Relaxed structures from a DFT study of interstitial Mn in WSe2 (P63/mmc)

They can include metastable forms and reference structures, such as a clean host or a free molecule. Learned potentials proposed many of the starting structures, and made any amorphous part.

A periodic cell (MnSe36W18, charge +3), relaxed in r2SCAN+rVV10:
55
Lattice="9.9001 0 0 4.95 8.5737 0 0 0 13.1509" pbc="T T T"
Mn 3.298 1.911 0.516
Se 8.252 0.965 1.645
Se 6.616 3.82 1.625
Se 9.895 3.82 1.628
Se 4.962 6.664 1.643
Se 8.254 6.662 1.629
Se 11.545 6.668 1.64
Se 1.607 0.928 1.654
Se 4.995 0.928 1.663
Se 3.301 3.87 1.662
W 3.294 1.901 3.343
W 6.598 1.935 3.3
W 9.895 1.931 3.302
W 4.979 4.745 3.3
W 8.247 4.761 3.294
W 11.514 4.754 3.307
W 6.621 7.601 3.304
W 9.875 7.597 3.308
W 13.195 7.614 3.289
Se 1.644 0.95 4.975
Se 4.956 0.952 4.975
Se 8.249 0.951 4.957
Se 3.302 3.821 4.971
Se 6.611 3.817 4.981
Se 9.895 3.814 4.983
Se 4.95 6.668 4.959
Se 8.249 6.664 4.986
Se 11.55 6.67 4.964
Se 3.301 1.904 8.193
Se 6.612 1.907 8.18
Se 9.886 1.905 8.18
Se 4.958 4.77 8.18
Se 8.25 4.762 8.209
Se 11.539 4.77 8.179
Se 6.594 7.606 8.18
Se 9.903 7.603 8.179
Se 13.197 7.616 8.189
W 1.615 0.934 9.827
W 4.996 0.93 9.827
W 3.303 3.861 9.828
W 8.253 0.952 9.855
W 6.592 3.809 9.863
W 9.915 3.806 9.861
W 4.951 6.67 9.856
W 8.253 6.684 9.86
W 11.557 6.671 9.859
Se 3.302 1.903 11.383
Se 6.602 1.897 11.514
Se 9.893 1.895 11.512
Se 4.944 4.767 11.518
Se 8.25 4.763 11.511
Se 11.549 4.766 11.522
Se 6.589 7.619 11.512
Se 9.904 7.616 11.519
Se 13.198 7.618 11.522

A periodic cell (MnSe36W18, charge +3, atomic moments summing to 3.8 μB), relaxed in r2SCAN+rVV10:
55
Lattice="9.9001 0 0 4.95 8.5737 0 0 0 13.1509" pbc="T T T"
Se 1.667 0.966 1.712
Se 4.953 0.96 1.69
Se 8.238 0.969 1.709
Se 3.304 3.815 1.688
Se 6.604 3.817 1.684
Se 9.904 3.824 1.693
Se 4.955 6.653 1.71
Se 8.26 6.671 1.693
Se 11.548 6.671 1.694
W 3.312 1.915 3.355
W 6.579 1.915 3.355
W 9.894 1.92 3.362
W 4.946 4.742 3.355
W 8.241 4.76 3.354
W 11.551 4.761 3.355
W 6.608 7.612 3.363
W 9.896 7.627 3.354
W 13.185 7.615 3.361
Se 1.658 0.964 5.003
Se 4.954 0.965 5.015
Se 8.246 0.964 5.005
Se 3.306 3.816 5.016
Se 6.601 3.816 5.016
Se 9.903 3.823 5.011
Se 4.952 6.668 5.004
Se 8.257 6.673 5.011
Se 11.551 6.675 5.011
Se 3.299 1.899 8.133
Se 6.592 1.901 8.133
Se 9.897 1.906 8.14
Se 4.947 4.751 8.133
Se 8.249 4.758 8.129
Se 11.543 4.757 8.128
Se 6.603 7.61 8.14
Se 9.896 7.609 8.129
Se 13.191 7.61 8.141
W 4.953 0.946 9.79
W 1.665 0.959 9.783
W 8.242 0.961 9.781
W 3.298 3.813 9.789
W 6.609 3.813 9.79
W 9.904 3.832 9.789
W 4.956 6.654 9.782
W 8.27 6.659 9.789
W 11.537 6.659 9.789
Se 9.894 1.921 11.435
Se 6.612 7.604 11.436
Se 13.183 7.608 11.432
Se 3.302 1.903 11.45
Se 6.59 1.903 11.451
Se 4.946 4.75 11.451
Se 8.246 4.757 11.46
Se 11.546 4.758 11.456
Se 9.897 7.614 11.455
Mn 0 0 13.148

A periodic cell (MnSe36W18, charge -1, atomic moments summing to 2 μB), relaxed in r2SCAN+rVV10:
55
Lattice="9.9001 0 0 4.95 8.5737 0 0 0 13.1509" pbc="T T T"
Mn 3.288 1.899 0.59
Se 1.501 0.871 1.592
Se 5.086 0.896 1.6
Se 3.318 3.956 1.601
Se 8.248 0.963 1.689
Se 6.611 3.817 1.667
Se 9.895 3.816 1.659
Se 4.955 6.664 1.684
Se 8.251 6.663 1.66
Se 11.548 6.668 1.676
W 3.296 1.902 3.272
W 8.251 4.763 3.333
W 11.523 4.761 3.34
W 6.609 7.589 3.35
W 9.884 7.596 3.341
W 13.193 7.614 3.335
W 6.615 1.934 3.354
W 9.878 1.931 3.351
W 4.981 4.762 3.351
Se 8.252 0.95 5.009
Se 1.674 0.968 4.963
Se 4.926 0.965 4.963
Se 3.299 3.785 4.963
Se 6.617 3.821 5.018
Se 9.896 3.819 5.01
Se 4.951 6.671 5.007
Se 8.254 6.664 5.008
Se 11.545 6.666 4.999
Se 3.3 1.904 8.178
Se 6.607 1.91 8.152
Se 9.888 1.906 8.151
Se 4.96 4.764 8.154
Se 8.254 4.764 8.183
Se 11.54 4.767 8.153
Se 6.595 7.61 8.152
Se 9.902 7.608 8.152
Se 13.197 7.619 8.174
W 1.618 0.935 9.807
W 4.986 0.929 9.809
W 8.251 0.965 9.829
W 6.598 3.807 9.829
W 9.917 3.8 9.832
W 3.3 3.854 9.81
W 4.961 6.665 9.828
W 8.252 6.69 9.832
W 11.543 6.665 9.826
Se 3.295 1.901 11.423
Se 6.594 1.901 11.496
Se 9.903 1.895 11.498
Se 4.947 4.76 11.494
Se 8.253 4.764 11.49
Se 11.553 4.763 11.498
Se 6.594 7.626 11.497
Se 9.903 7.621 11.499
Se 13.198 7.619 11.49

A periodic cell (MnSe36W18, charge -1, atomic moments summing to 3.9 μB), relaxed in r2SCAN+rVV10:
55
Lattice="9.9001 0 0 4.95 8.5737 0 0 0 13.1509" pbc="T T T"
Se 1.651 0.952 1.681
Se 4.949 0.969 1.659
Se 8.244 0.977 1.686
Se 3.313 3.808 1.663
Se 6.587 3.811 1.675
Se 9.9 3.821 1.653
Se 4.967 6.664 1.682
Se 8.259 6.667 1.664
Se 11.543 6.669 1.669
W 9.896 1.939 3.348
W 11.556 4.742 3.328
W 8.251 4.757 3.332
W 9.888 7.647 3.333
W 13.19 7.619 3.339
W 3.322 1.918 3.355
W 6.574 1.908 3.354
W 4.937 4.757 3.359
W 6.623 7.608 3.355
Se 1.65 0.961 5.004
Se 4.951 0.96 5.021
Se 8.253 0.959 5.002
Se 3.306 3.814 5.019
Se 6.597 3.815 5.01
Se 9.903 3.828 5.004
Se 4.952 6.68 5.006
Se 8.267 6.66 5.008
Se 11.542 6.667 4.989
Se 6.582 1.913 8.136
Se 9.897 1.894 8.138
Se 4.947 4.746 8.14
Se 8.252 4.758 8.135
Se 11.543 4.759 8.125
Se 6.597 7.615 8.142
Se 9.899 7.613 8.123
Se 13.199 7.612 8.141
Se 3.308 1.907 8.155
W 4.962 0.927 9.811
W 1.66 0.955 9.805
W 8.227 0.967 9.789
W 3.294 3.832 9.816
W 6.597 3.817 9.812
W 9.913 3.816 9.785
W 4.954 6.634 9.796
W 8.276 6.666 9.79
W 11.527 6.655 9.789
Se 3.307 1.905 11.475
Se 6.591 1.907 11.48
Se 9.883 1.91 11.462
Se 4.95 4.753 11.492
Se 8.262 4.762 11.468
Se 11.537 4.766 11.482
Se 6.606 7.598 11.458
Se 9.901 7.605 11.485
Se 13.198 7.622 11.464
Mn 14.848 8.571 13.148

A periodic cell (MnSe36W18, charge -3), relaxed in r2SCAN+rVV10:
55
Lattice="9.9001 0 0 4.95 8.5737 0 0 0 13.1509" pbc="T T T"
Mn 3.281 1.897 0.583
Se 1.559 0.908 1.543
Se 5.026 0.933 1.556
Se 6.605 3.814 1.643
Se 9.913 3.808 1.65
Se 3.318 3.883 1.554
Se 8.247 0.98 1.681
Se 4.966 6.659 1.678
Se 8.254 6.682 1.652
Se 11.546 6.665 1.678
W 3.289 1.898 3.276
W 6.588 1.939 3.338
W 9.894 1.927 3.342
W 4.971 4.737 3.335
W 11.535 4.745 3.334
W 8.25 4.762 3.315
W 6.614 7.602 3.341
W 9.879 7.608 3.337
W 13.195 7.617 3.316
Se 8.243 0.949 4.984
Se 1.675 0.968 4.965
Se 4.921 0.968 4.961
Se 3.302 3.78 4.963
Se 6.618 3.823 5.001
Se 9.894 3.818 4.992
Se 4.944 6.667 4.984
Se 8.252 6.662 4.991
Se 11.559 6.672 4.983
Se 3.299 1.904 8.184
Se 6.608 1.913 8.165
Se 9.887 1.905 8.162
Se 4.964 4.762 8.169
Se 8.256 4.763 8.2
Se 11.537 4.765 8.168
Se 6.592 7.608 8.158
Se 9.9 7.606 8.162
Se 13.198 7.62 8.189
W 1.632 0.941 9.814
W 4.971 0.937 9.816
W 8.251 0.969 9.842
W 3.302 3.837 9.821
W 6.602 3.807 9.845
W 9.922 3.794 9.847
W 4.968 6.666 9.841
W 8.249 6.698 9.842
W 11.54 6.666 9.836
Se 3.291 1.902 11.534
Se 6.576 1.898 11.508
Se 9.919 1.886 11.514
Se 4.939 4.751 11.505
Se 8.257 4.767 11.498
Se 11.563 4.754 11.509
Se 6.597 7.643 11.513
Se 9.897 7.635 11.508
Se 13.196 7.619 11.497

A periodic cell (MnSe36W18, charge -2, atomic moments summing to 1.2 μB), relaxed in r2SCAN+rVV10:
55
Lattice="9.9001 0 0 4.95 8.5737 0 0 0 13.1509" pbc="T T T"
Mn 3.299 1.893 0.565
Se 1.492 0.872 1.592
Se 5.089 0.902 1.605
Se 3.319 3.93 1.605
Se 8.237 0.97 1.705
Se 6.611 3.828 1.652
Se 9.895 3.815 1.651
Se 4.955 6.656 1.679
Se 8.256 6.664 1.66
Se 11.55 6.661 1.673
W 3.305 1.896 3.28
W 8.25 4.759 3.331
W 11.51 4.754 3.341
W 6.608 7.591 3.343
W 9.894 7.595 3.342
W 13.194 7.6 3.335
W 9.882 1.94 3.353
W 6.596 1.964 3.361
W 5 4.758 3.359
Se 1.671 0.966 4.965
Se 4.931 0.958 4.974
Se 8.242 0.951 4.999
Se 3.3 3.791 4.963
Se 6.621 3.832 5.037
Se 9.891 3.818 5.018
Se 4.954 6.675 5.009
Se 8.252 6.665 5.004
Se 11.544 6.666 5
Se 9.89 1.904 8.147
Se 11.537 4.777 8.143
Se 6.588 7.604 8.136
Se 3.298 1.904 8.18
Se 6.611 1.912 8.154
Se 4.96 4.764 8.157
Se 8.261 4.769 8.192
Se 9.905 7.604 8.151
Se 13.196 7.622 8.168
W 1.605 0.911 9.803
W 4.996 0.922 9.806
W 8.256 0.962 9.829
W 6.604 3.811 9.832
W 9.934 3.799 9.832
W 3.279 3.868 9.803
W 4.957 6.673 9.828
W 8.241 6.705 9.831
W 11.549 6.664 9.827
Se 3.294 1.898 11.408
Se 6.598 1.9 11.496
Se 9.904 1.888 11.502
Se 4.941 4.758 11.488
Se 8.258 4.768 11.484
Se 11.553 4.766 11.507
Se 6.585 7.621 11.512
Se 9.907 7.62 11.502
Se 13.197 7.621 11.498

A periodic cell (MnSe36W18, atomic moments summing to 2.9 μB), relaxed in r2SCAN+rVV10:
55
Lattice="9.9001 0 0 4.95 8.5737 0 0 0 13.1509" pbc="T T T"
Mn 3.273 1.763 0.582
Se 1.452 0.83 1.632
Se 5.122 0.864 1.626
Se 3.319 3.877 1.623
Se 8.243 0.934 1.701
Se 6.62 3.785 1.678
Se 9.892 3.785 1.673
Se 4.946 6.619 1.694
Se 8.251 6.634 1.666
Se 11.554 6.627 1.688
W 3.3 1.87 3.267
W 8.255 4.739 3.344
W 11.527 4.713 3.348
W 9.885 7.568 3.344
W 13.193 7.586 3.348
W 6.628 1.91 3.378
W 9.86 1.903 3.37
W 4.985 4.714 3.362
W 6.602 7.55 3.353
Se 1.677 0.936 4.965
Se 4.927 0.937 4.971
Se 8.251 0.915 5.034
Se 3.302 3.748 4.971
Se 6.622 3.799 5.035
Se 9.899 3.796 5.025
Se 4.949 6.633 5.013
Se 8.256 6.641 5.017
Se 11.545 6.63 5.001
Se 3.3 1.908 8.17
Se 6.608 1.908 8.151
Se 9.889 1.906 8.152
Se 4.961 4.771 8.151
Se 8.252 4.764 8.178
Se 11.537 4.771 8.151
Se 6.596 7.611 8.152
Se 9.9 7.611 8.152
Se 13.197 7.619 8.172
W 1.621 0.938 9.803
W 4.987 0.937 9.805
W 8.252 0.962 9.827
W 6.599 3.809 9.827
W 9.913 3.806 9.828
W 3.303 3.861 9.804
W 4.96 6.669 9.827
W 8.253 6.684 9.828
W 11.544 6.668 9.826
Se 3.3 1.922 11.382
Se 6.598 1.902 11.491
Se 9.901 1.898 11.492
Se 4.95 4.765 11.489
Se 8.252 4.762 11.488
Se 11.549 4.766 11.493
Se 6.597 7.624 11.491
Se 9.901 7.62 11.493
Se 13.198 7.618 11.488

A periodic cell (MnSe36W18, atomic moments summing to 4.6 μB), relaxed in r2SCAN+rVV10:
55
Lattice="9.9001 0 0 4.95 8.5737 0 0 0 13.1509" pbc="T T T"
Mn 3.243 1.795 0.528
Se 1.458 0.813 1.655
Se 5.083 0.872 1.698
Se 8.25 0.925 1.704
Se 6.626 3.793 1.689
Se 9.893 3.783 1.686
Se 3.324 3.895 1.669
Se 4.946 6.627 1.702
Se 8.251 6.635 1.671
Se 11.549 6.626 1.701
W 3.31 1.874 3.305
W 6.63 1.906 3.374
W 9.863 1.897 3.382
W 4.981 4.724 3.365
W 11.527 4.718 3.37
W 8.26 4.752 3.359
W 6.606 7.542 3.371
W 9.879 7.553 3.372
W 13.191 7.585 3.362
Se 1.676 0.93 4.984
Se 4.943 0.928 4.995
Se 8.25 0.915 5.043
Se 3.306 3.754 4.995
Se 6.627 3.796 5.042
Se 9.896 3.791 5.042
Se 4.947 6.63 5.03
Se 8.257 6.635 5.05
Se 11.549 6.625 5.027
Se 3.296 1.906 8.149
Se 6.617 1.911 8.132
Se 9.889 1.909 8.139
Se 4.962 4.774 8.131
Se 11.533 4.774 8.131
Se 6.594 7.605 8.134
Se 9.896 7.605 8.131
Se 8.249 4.764 8.163
Se 13.195 7.617 8.159
W 1.62 0.925 9.787
W 4.998 0.933 9.778
W 8.253 0.958 9.814
W 6.597 3.809 9.815
W 9.912 3.815 9.814
W 3.307 3.87 9.777
W 4.958 6.665 9.815
W 8.25 6.681 9.815
W 11.542 6.666 9.811
Se 3.314 1.919 11.328
Se 6.602 1.901 11.477
Se 9.902 1.902 11.476
Se 4.95 4.764 11.481
Se 8.249 4.763 11.477
Se 11.552 4.768 11.477
Se 6.599 7.62 11.484
Se 9.901 7.624 11.479
Se 13.195 7.617 11.476

A periodic cell (MnSe36W18, charge +2, atomic moments summing to 4.6 μB), relaxed in r2SCAN+rVV10:
55
Lattice="9.9001 0 0 4.95 8.5737 0 0 0 13.1509" pbc="T T T"
Mn 3.304 1.911 0.445
Se 1.544 0.892 1.731
Se 5.063 0.889 1.729
Se 8.25 0.959 1.713
Se 6.612 3.819 1.701
Se 9.892 3.818 1.698
Se 3.3 3.945 1.728
Se 4.954 6.668 1.711
Se 8.252 6.661 1.697
Se 11.548 6.669 1.703
W 3.296 1.902 3.348
W 6.617 1.927 3.383
W 9.875 1.926 3.383
W 4.979 4.767 3.382
W 8.25 4.763 3.365
W 11.514 4.771 3.38
W 6.606 7.587 3.382
W 9.89 7.585 3.381
W 13.193 7.615 3.371
Se 1.66 0.958 5.015
Se 4.943 0.957 5.013
Se 8.249 0.951 5.041
Se 3.3 3.804 5.012
Se 6.614 3.819 5.048
Se 9.893 3.818 5.049
Se 4.949 6.668 5.042
Se 8.252 6.66 5.049
Se 11.55 6.669 5.045
Se 3.3 1.905 8.128
Se 6.619 1.911 8.117
Se 9.878 1.908 8.117
Se 4.966 4.775 8.117
Se 11.532 4.775 8.115
Se 6.592 7.599 8.117
Se 9.903 7.598 8.115
Se 13.197 7.617 8.146
Se 8.251 4.763 8.152
W 1.601 0.924 9.751
W 5.008 0.922 9.752
W 8.252 0.961 9.799
W 6.596 3.808 9.797
W 9.914 3.806 9.796
W 3.302 3.877 9.753
W 4.958 6.666 9.799
W 8.253 6.684 9.796
W 11.544 6.665 9.798
Se 3.3 1.903 11.255
Se 6.598 1.899 11.456
Se 9.899 1.897 11.455
Se 4.946 4.762 11.457
Se 8.251 4.762 11.454
Se 11.55 4.763 11.46
Se 6.594 7.621 11.456
Se 9.902 7.619 11.46
Se 13.196 7.617 11.459

A periodic cell (MnSe36W18, charge +2, atomic moments summing to 4.7 μB), relaxed in r2SCAN+rVV10:
55
Lattice="9.9001 0 0 4.95 8.5737 0 0 0 13.1509" pbc="T T T"
Se 1.643 0.912 1.515
Se 4.948 0.906 1.518
Se 8.25 0.911 1.516
Se 3.289 3.777 1.519
Se 6.604 3.776 1.52
Se 9.897 3.775 1.508
Se 4.946 6.636 1.514
Se 8.25 6.631 1.51
Se 11.545 6.631 1.51
W 3.283 1.855 3.168
W 6.604 1.853 3.168
W 9.893 1.867 3.18
W 4.942 4.736 3.166
W 8.265 4.733 3.173
W 11.52 4.732 3.174
W 6.596 7.576 3.18
W 9.893 7.559 3.175
W 13.189 7.575 3.182
Se 1.643 0.911 4.841
Se 4.947 0.889 4.821
Se 8.253 0.91 4.843
Se 3.274 3.785 4.813
Se 6.62 3.785 4.81
Se 9.897 3.773 4.845
Se 4.948 6.636 4.844
Se 8.249 6.63 4.845
Se 11.547 6.63 4.85
Mn 4.955 2.842 6.512
Se 3.278 1.865 8.214
Se 6.62 1.862 8.212
Se 9.899 1.877 8.183
Se 8.253 4.739 8.184
Se 11.544 4.739 8.184
Se 4.946 4.765 8.211
Se 6.597 7.596 8.182
Se 9.899 7.588 8.184
Se 13.199 7.595 8.178
W 9.903 3.784 9.847
W 8.249 6.648 9.846
W 11.558 6.648 9.846
W 1.634 0.919 9.854
W 4.954 0.915 9.861
W 8.274 0.918 9.853
W 3.292 3.796 9.86
W 6.614 3.795 9.859
W 4.953 6.67 9.854
Se 3.293 1.874 11.508
Se 6.607 1.874 11.509
Se 9.899 1.877 11.518
Se 4.95 4.745 11.509
Se 8.252 4.738 11.512
Se 11.545 4.739 11.512
Se 6.598 7.595 11.518
Se 9.9 7.587 11.512
Se 13.2 7.594 11.519

A periodic cell (MnSe36W18, charge +1, atomic moments summing to 3.9 μB), relaxed in r2SCAN+rVV10:
55
Lattice="9.9001 0 0 4.95 8.5737 0 0 0 13.1509" pbc="T T T"
Se 1.651 0.969 1.692
Se 4.951 0.959 1.652
Se 8.248 0.986 1.685
Se 3.304 3.811 1.657
Se 6.598 3.812 1.657
Se 9.902 3.823 1.654
Se 4.964 6.646 1.681
Se 8.257 6.671 1.654
Se 11.551 6.674 1.653
W 3.315 1.908 3.327
W 6.574 1.91 3.332
W 4.944 4.743 3.331
W 8.249 4.764 3.322
W 11.55 4.763 3.319
W 6.613 7.606 3.339
W 9.899 7.629 3.319
W 13.191 7.617 3.328
W 9.892 1.943 3.352
Se 1.654 0.959 4.988
Se 4.949 0.956 4.996
Se 8.244 0.958 4.988
Se 3.3 3.81 4.992
Se 6.601 3.814 4.994
Se 9.904 3.835 4.998
Se 4.949 6.665 4.985
Se 8.263 6.671 4.991
Se 11.553 6.675 4.982
Se 4.946 4.738 8.146
Se 9.9 7.617 8.148
Se 3.297 1.899 8.162
Se 6.586 1.903 8.153
Se 9.9 1.909 8.159
Se 8.248 4.76 8.151
Se 11.549 4.764 8.153
Se 6.605 7.616 8.156
Se 13.195 7.615 8.156
W 4.951 0.945 9.826
W 1.658 0.957 9.816
W 8.236 0.968 9.805
W 3.3 3.811 9.825
W 6.601 3.809 9.822
W 9.906 3.831 9.813
W 4.958 6.63 9.792
W 8.275 6.664 9.813
W 11.534 6.665 9.817
Se 3.299 1.9 11.491
Se 6.592 1.903 11.49
Se 9.885 1.926 11.463
Se 4.948 4.751 11.491
Se 8.252 4.761 11.487
Se 11.546 4.763 11.487
Se 6.601 7.589 11.46
Se 9.898 7.615 11.492
Se 13.2 7.605 11.452
Mn 4.948 8.572 13.149

A periodic cell (MnSe76W38, charge +2, atomic moments summing to 4.8 μB), relaxed in r2SCAN+rVV10:
115
Lattice="-11.5501 -8.5737 0 -13.2001 5.7158 0 -6.6001 0 -13.1509" pbc="T T T"
Se -16.508 -7.63 -11.563
Se -24.749 -4.785 -11.56
Se -21.457 -4.771 -11.553
Se -18.167 -4.763 -11.562
Se -14.866 -4.762 -11.558
Se -26.401 -1.928 -11.558
Se -23.097 -1.915 -11.563
Se -19.806 -1.908 -11.553
Se -16.512 -1.902 -11.561
Se -13.202 -1.905 -11.563
Se -9.89 -1.901 -11.561
Se -18.152 0.948 -11.554
Se -14.852 0.942 -11.553
Se -11.548 0.943 -11.553
Se -24.738 0.954 -11.557
Se -21.439 0.952 -11.561
Se -8.25 0.952 -11.553
Se -19.797 3.807 -11.553
Se -16.503 3.791 -11.56
W -18.15 -6.667 -9.892
W -14.865 -6.683 -9.911
W -26.401 -3.853 -9.9
W -23.107 -3.818 -9.892
W -19.811 -3.813 -9.889
W -16.535 -3.797 -9.902
W -13.201 -3.8 -9.911
W -24.738 -0.967 -9.911
W -21.454 -0.953 -9.891
W -18.156 -0.953 -9.889
W -14.854 -0.963 -9.892
W -11.547 -0.962 -9.892
W -8.244 -0.951 -9.889
W -23.068 1.92 -9.901
W -19.795 1.902 -9.888
W -16.503 1.893 -9.888
W -13.199 1.89 -9.888
W -9.901 1.9 -9.888
W -18.145 4.757 -9.891
Se -14.883 -4.752 -8.266
Se -11.52 -4.751 -8.265
Se -26.402 -1.946 -8.263
Se -16.506 -7.629 -8.23
Se -21.459 -4.769 -8.225
Se -18.17 -4.764 -8.227
Se -23.098 -1.915 -8.229
Se -19.808 -1.907 -8.225
Se -16.513 -1.9 -8.226
Se -13.2 -1.906 -8.23
Se -9.888 -1.898 -8.226
Se -18.152 0.947 -8.221
Se -14.852 0.939 -8.224
Se -11.547 0.94 -8.224
Se -21.436 0.951 -8.225
Se -8.247 0.954 -8.225
Se -19.795 3.808 -8.225
Se -16.505 3.789 -8.225
Se -13.197 3.786 -8.225
Mn -13.2 -5.711 -6.578
Se -18.164 -6.667 -4.926
Se -14.879 -6.681 -4.887
Se -11.52 -6.68 -4.887
Se -23.087 -3.815 -4.926
Se -19.792 -3.808 -4.927
Se -16.502 -3.801 -4.923
Se -13.199 -3.771 -4.889
Se -9.894 -3.803 -4.922
Se -21.43 -0.952 -4.925
Se -8.255 -0.95 -4.927
Se -4.962 -0.959 -4.925
Se -18.141 -0.946 -4.926
Se -14.853 -0.928 -4.926
Se -11.544 -0.931 -4.927
Se -19.802 1.905 -4.926
Se -16.503 1.918 -4.927
Se -13.198 1.919 -4.927
Se -9.898 1.912 -4.931
Se -14.85 4.764 -4.922
W -21.443 -4.763 -3.263
W -18.146 -4.763 -3.26
W -8.25 -4.764 -3.259
W -23.066 -1.918 -3.25
W -19.789 -1.902 -3.262
W -16.492 -1.897 -3.26
W -13.199 -1.862 -3.252
W -9.905 -1.899 -3.26
W -6.606 -1.907 -3.262
W -4.981 0.939 -3.25
W -18.149 0.958 -3.263
W -14.851 0.968 -3.263
W -11.547 0.965 -3.264
W -8.256 0.956 -3.263
W -16.504 3.821 -3.259
W -13.195 3.821 -3.26
W -13.199 -7.631 -3.24
W -14.863 -4.75 -3.241
W -11.536 -4.75 -3.241
Se -14.862 -6.67 -1.593
Se -11.534 -6.67 -1.594
Se -23.088 -3.813 -1.591
Se -19.794 -3.808 -1.598
Se -16.504 -3.8 -1.589
Se -13.199 -3.788 -1.595
Se -9.893 -3.801 -1.589
Se -6.6 -3.81 -1.598
Se -21.433 -0.952 -1.59
Se -4.96 -0.956 -1.59
Se -18.143 -0.945 -1.598
Se -14.85 -0.931 -1.592
Se -11.547 -0.933 -1.592
Se -8.253 -0.948 -1.599
Se -16.502 1.915 -1.599
Se -13.198 1.916 -1.599
Se -9.899 1.911 -1.597
Se -6.611 1.906 -1.591
Se -14.849 4.763 -1.588

A periodic cell (MnSe76W38, charge +1, atomic moments summing to 3.9 μB), relaxed in r2SCAN+rVV10:
115
Lattice="-11.5501 -8.5737 0 -13.2001 5.7158 0 -6.6001 0 -13.1509" pbc="T T T"
Se -16.484 -7.595 -11.463
Se -24.753 -4.752 -11.506
Se -21.456 -4.75 -11.502
Se -18.147 -4.753 -11.504
Se -14.837 -4.749 -11.503
Se -26.388 -1.895 -11.505
Se -23.098 -1.899 -11.51
Se -19.798 -1.906 -11.504
Se -16.495 -1.906 -11.506
Se -13.193 -1.892 -11.508
Se -9.898 -1.897 -11.506
Se -21.449 0.947 -11.505
Se -18.147 0.944 -11.506
Se -24.741 0.964 -11.505
Se -14.856 0.962 -11.508
Se -11.559 0.965 -11.508
Se -8.261 0.981 -11.464
Se -19.797 3.781 -11.467
Se -16.498 3.818 -11.506
W -18.148 -6.63 -9.807
W -14.82 -6.648 -9.827
W -26.403 -3.799 -9.839
W -23.102 -3.798 -9.841
W -19.796 -3.81 -9.835
W -16.497 -3.81 -9.837
W -13.193 -3.796 -9.842
W -21.451 -0.952 -9.841
W -18.145 -0.954 -9.841
W -8.261 -0.957 -9.819
W -24.743 -0.946 -9.842
W -14.847 -0.945 -9.845
W -11.544 -0.938 -9.84
W -23.091 1.915 -9.839
W -19.797 1.875 -9.825
W -16.506 1.913 -9.84
W -13.205 1.913 -9.843
W -9.929 1.925 -9.826
W -18.133 4.756 -9.817
Se -16.486 -7.61 -8.167
Se -11.544 -4.753 -8.179
Se -21.457 -4.748 -8.167
Se -18.146 -4.74 -8.154
Se -14.836 -4.747 -8.169
Se -26.386 -1.896 -8.167
Se -23.099 -1.898 -8.173
Se -19.798 -1.901 -8.176
Se -16.492 -1.9 -8.178
Se -13.196 -1.892 -8.179
Se -9.906 -1.901 -8.166
Se -21.453 0.946 -8.167
Se -18.143 0.944 -8.167
Se -14.853 0.958 -8.18
Se -11.563 0.963 -8.168
Se -8.261 0.964 -8.167
Se -19.799 3.8 -8.168
Se -16.491 3.812 -8.164
Se -13.202 3.819 -8.178
Se -18.149 -6.677 -4.973
Se -14.859 -6.67 -4.987
Se -11.552 -6.658 -4.983
Se -23.09 -3.822 -4.984
Se -19.787 -3.821 -4.983
Se -16.497 -3.816 -4.971
Se -13.207 -3.802 -4.984
Se -9.898 -3.804 -4.984
Se -21.445 -0.957 -4.985
Se -18.154 -0.966 -4.972
Se -14.858 -0.958 -4.973
Se -11.552 -0.957 -4.974
Se -8.251 -0.96 -4.977
Se -4.964 -0.962 -4.983
Se -19.806 1.895 -4.972
Se -16.514 1.889 -4.982
Se -13.204 1.882 -4.997
Se -9.893 1.89 -4.984
Se -14.864 4.752 -4.984
W -13.217 -7.614 -3.334
W -21.421 -4.783 -3.325
W -18.145 -4.771 -3.308
W -14.845 -4.771 -3.311
W -8.259 -4.773 -3.312
W -11.553 -4.733 -3.325
W -23.089 -1.9 -3.332
W -19.806 -1.92 -3.31
W -16.503 -1.913 -3.306
W -13.205 -1.904 -3.309
W -9.899 -1.906 -3.31
W -6.607 -1.912 -3.309
W -18.157 0.938 -3.309
W -8.248 0.94 -3.31
W -4.947 0.941 -3.312
W -14.853 0.952 -3.314
W -11.554 0.952 -3.315
W -16.53 3.79 -3.324
W -13.202 3.772 -3.344
Se -11.553 -6.64 -1.683
Se -23.089 -3.838 -1.687
Se -14.866 4.737 -1.688
Se -14.852 -6.676 -1.644
Se -19.792 -3.823 -1.643
Se -16.494 -3.82 -1.642
Se -13.203 -3.802 -1.645
Se -9.901 -3.805 -1.645
Se -6.609 -3.822 -1.646
Se -21.452 -0.961 -1.645
Se -18.157 -0.966 -1.643
Se -14.855 -0.951 -1.645
Se -11.552 -0.951 -1.647
Se -8.252 -0.959 -1.641
Se -4.962 -0.963 -1.645
Se -16.513 1.891 -1.648
Se -13.203 1.895 -1.647
Se -9.895 1.892 -1.649
Se -6.597 1.894 -1.645
Mn -0.001 -0.001 0.001
